Relaxed structures: HfVN2

Films of HfVN2 with (11-20) faces were cut to different thicknesses. Each has the bulk's composition, and bare surfaces. The in-plane lattice was held at the bulk's, and all atoms relaxed.

The (11-20) surface of HfVN2 (P-6m2), 4.4 Å film, relaxed in PBEsol:
12
Lattice="5.3048 0 0 0 5.0832 0 0 0 15.9345" pbc="T T F"
Hf 2.652 3.99 6.483
N 1.251 2.533 6.571
N 4.054 2.533 6.571
V 0 1.186 6.801
Hf 2.652 1.574 7.967
V 0 3.524 7.967
N 1.291 5 7.967
N 4.014 5 7.967
V 0 1.186 9.134
N 1.251 2.533 9.363
N 4.054 2.533 9.363
Hf 2.652 3.99 9.451

The (11-20) surface of HfVN2 (P-6m2), 5.9 Å film, relaxed in PBEsol:
16
Lattice="5.3048 0 0 0 5.0832 0 0 0 17.4018" pbc="T T F"
Hf 2.652 4.002 6.431
N 1.241 2.544 6.594
N 4.064 2.544 6.594
V 0 1.142 6.786
Hf 2.652 1.614 7.943
N 1.258 5.049 7.889
N 4.046 5.049 7.889
V 0 3.47 7.959
V 0 0.928 9.443
N 1.258 2.508 9.512
N 4.046 2.508 9.512
Hf 2.652 4.156 9.459
V 0 3.683 10.616
N 1.241 0.003 10.808
N 4.064 0.003 10.808
Hf 2.652 1.461 10.97

The (11-20) surface of HfVN2 (P-6m2), 7.3 Å film, relaxed in PBEsol:
20
Lattice="5.3048 0 0 0 5.0832 0 0 0 18.8691" pbc="T T F"
Hf 2.652 4.019 6.425
N 1.226 2.563 6.583
N 4.079 2.563 6.583
V 0 1.122 6.76
Hf 2.652 1.64 7.89
N 1.248 5.065 7.935
N 4.057 5.065 7.935
V 0 3.45 7.994
V 0 0.823 9.435
N 1.234 2.52 9.435
N 4.071 2.52 9.435
Hf 2.652 4.16 9.435
V 0 3.45 10.875
N 1.248 5.065 10.934
N 4.057 5.065 10.934
Hf 2.652 1.64 10.979
V 0 1.122 12.109
N 1.226 2.563 12.287
N 4.079 2.563 12.287
Hf 2.652 4.019 12.444

The (11-20) surface of HfVN2 (P-6m2), 8.8 Å film, relaxed in PBEsol:
24
Lattice="5.3048 0 0 0 5.0832 0 0 0 20.3363" pbc="T T F"
Hf 2.652 4.014 6.41
N 1.225 2.562 6.579
N 4.079 2.562 6.579
V 0 1.115 6.768
Hf 2.652 1.646 7.88
N 1.247 5.071 7.93
N 4.058 5.071 7.93
V 0 3.448 7.993
Hf 2.652 4.186 9.391
V 0 0.846 9.461
N 1.231 2.53 9.458
N 4.074 2.53 9.458
Hf 2.652 1.645 10.945
V 0 3.388 10.876
N 1.231 5.072 10.879
N 4.074 5.072 10.879
V 0 0.906 12.343
N 1.247 2.529 12.406
N 4.058 2.529 12.406
Hf 2.652 4.187 12.456
V 0 3.656 13.569
N 1.225 0.021 13.757
N 4.079 0.021 13.757
Hf 2.652 1.473 13.926
